Computed properties of In2GaAlSb3As (Pm)

This crystal was derived from In2GaAlAs4 (R3m; itself made from GaAs by substitution) by replacing 75% of the As by Sb in an ordered pattern.

Structure relaxed by LDA in the program VASP. Relaxed separately: the machine-learned potential PET-OMAD-S.

Computing times, on virtual CPUs of a shared server
Method | k-points | One run
LDA (VASP) | 7×4×2 | 3.3 min on 4 CPUs
PET-OMAD-S | n/a | under 1 s on 1 CPU
One run is the wall time to compute the 16-atom cell from scratch, at fixed geometry with those k-points, plus any analysis of its bands, orbitals and charges, which differs between methods.

Monoclinic, Pm (No. 6), with a = 7.554 Å, b = 4.357 Å, c = 14.492 Å, β = 100.0°
Al 1b (0.262, 1/2, 0.2481), 1a (0.735, 0, 0.2475)
Ga 1a (0.000, 0, 0.9992), 1b (0.502, 1/2, 0.0054)
Sb 1b (0.442, 1/2, 0.8244), 1a (0.190, 0, 0.5641), 1b (0.687, 1/2, 0.5649), 1b (0.934, 1/2, 0.2996), 1b (0.188, 1/2, 0.0612), 1a (0.688, 0, 0.0619)
As 1a (0.941, 0, 0.8260), 1a (0.432, 0, 0.2996)
In 1a (0.239, 0, 0.7583), 1b (0.766, 1/2, 0.7610), 1b (0.997, 1/2, 0.4927), 1a (0.497, 0, 0.4860)

Method | Formation energy (eV/atom) | Volume per atom (Å³) | Bulk modulus (GPa)
LDA | −0.120 | 29.36 | n/a
PET-OMAD-S | −0.113 | 30.01 | 48

It has no band gap in LDA.

At 0 K, PET-OMAD-S finds no imaginary vibration in a supercell of 32 atoms. Its LDA energy of mixing from In2GaAlAs4 and In2GaAlSb4 in the R3m structure is +15 meV/atom.